Crystal record: CaRh2GaSi (P4/nmm)

The starting structure is a calculated one from the Open Quantum Materials Database.

The geometry is from r2SCAN (our DFT code, 500 eV cutoff) under symmetry constraints. Single-point runs followed with the hybrid HSE06 (our DFT code). Values from PBEsol (our DFT code) and the machine-learned potential MACE-MPA-0 follow a separate relaxation.

Computing times, on virtual CPUs of a shared AMD EPYC server
Method | k-points | One run
r2SCAN (our DFT code) | 8×8×3 | 63 s on 1 CPU
r2SCAN (VASP) | 8×8×3 | not given
PBEsol (our DFT code) | 8×8×3 | 38 s on 1 CPU
r2SCAN+SOC (our DFT code) | 8×8×3 | 71 s on 2 CPUs
HSE06 (our DFT code) | 8×8×3 | 2.1 min on 6 CPUs
HISS (our DFT code) | 8×8×3 | 2.2 min on 6 CPUs
MACE-MPA-0 | n/a | under 1 s on 1 CPU
One run is the wall time to compute the 10-atom cell from scratch, at fixed geometry with those k-points, plus any analysis of its bands, orbitals and charges, which differs between methods.

HSE06 tends to make a metal's bands too wide and its moments too large, so a GGA is often nearer to measurement. The density of states is a broadened average over interpolated bands, and can be 20% or more from the value at the Fermi level itself.

The crystal is tetragonal (P4/nmm). Its primitive cell in JSON:
{"lattice_angstrom": [[4.1291, 0.0, 0.0], [0.0, 4.1291, 0.0], [0.0, 0.0, 10.0373]], "species": ["Si", "Si", "Ca", "Ca", "Ga", "Ga", "Rh", "Rh", "Rh", "Rh"], "fractional": [[0.5, 0.0, 0.8799], [0.0, 0.5, 0.1201], [0.5, 0.0, 0.2475], [0.0, 0.5, 0.7525], [0.0, 0.0, 0.5], [0.5, 0.5, 0.5], [0.0, 0.0, 0.0], [0.5, 0.5, 0.0], [0.5, 0.0, 0.6444], [0.0, 0.5, 0.3556]]}

At 0 K, PBEsol finds no imaginary vibration at the zone centre.

Property | Method and value
Formation energy (eV/atom) | r2SCAN gives −0.933, PBEsol gives −0.880, MACE-MPA-0 gives −0.887
Volume per atom (Å³) | r2SCAN gives 17.11, PBEsol gives 16.86, MACE-MPA-0 gives 17.51
Bulk modulus (GPa) | PBEsol gives 135, MACE-MPA-0 gives 109
Density of states at E_F (states/eV per atom) | r2SCAN gives 0.33, HSE06 gives 0.26, PBEsol gives 0.35
Shear modulus (GPa) | PBEsol gives 48, MACE-MPA-0 gives 36
Debye temperature from elasticity (K) | PBEsol gives 346, MACE-MPA-0 gives 302

It has no band gap in r2SCAN. It has none in HSE06 or HISS either.